Relaxed structures: MoReS4

Sheets with different numbers of (100) layers were taken from layered MoReS4, stacked as in the bulk. Indices refer to the conventional cell of the ordered crystal (C2/m). On the hexagonal axes of the simpler crystal in which Mo and Re aren't told apart, (100) is of the type {0001}. Each sheet stands free in vacuum, and its atoms and in-plane lattice relaxed.

A sheet of MoReS4 (C2/m), 1 layer, relaxed in PBE+D3(BJ) (VASP):
6
Lattice="5.4895 0 0 0 3.1 0 0 0 16.2731" pbc="T T F"
S 1.818 0 6.483
S 4.58 1.55 6.626
Re 3.525 0 8.136
Mo 1.022 1.55 8.136
S 4.58 1.55 9.645
S 1.818 0 9.789

A sheet of MoReS4 (C2/m), 2 layers, relaxed in PBE+D3(BJ) (VASP):
12
Lattice="5.4627 0 0 0 3.113 0 0 0 22.292" pbc="T T F"
S 1.808 0 6.488
S 4.551 1.557 6.617
Re 3.522 0 8.126
Mo 1.005 1.557 8.129
S 4.549 1.557 9.651
S 1.811 0 9.772
S 0.886 1.557 12.52
S 3.611 0 12.641
Mo 1.692 0 14.163
Re 4.638 1.557 14.166
S 3.608 0 15.675
S 0.888 1.557 15.804
